Relaxed structures: SrTiO3

A uniaxial stress strained SrTiO3 along [110]. Positive strain is tensile. The atoms and the rest of the lattice relaxed, so that the only stress is the imposed one.

SrTiO3 (Pm-3m), -2% uniaxial strain along [110], relaxed in PBEsol:
{"group": "Cmmm", "cell": {"a": 5.393, "b": 5.533, "c": 3.909}, "sites": [["O", "2b", 0, 0.5, 0], ["O", "4f", 0.25, 0.25, 0.5], ["Sr", "2a", 0, 0, 0], ["Ti", "2c", 0, 0.5, 0.5]]}
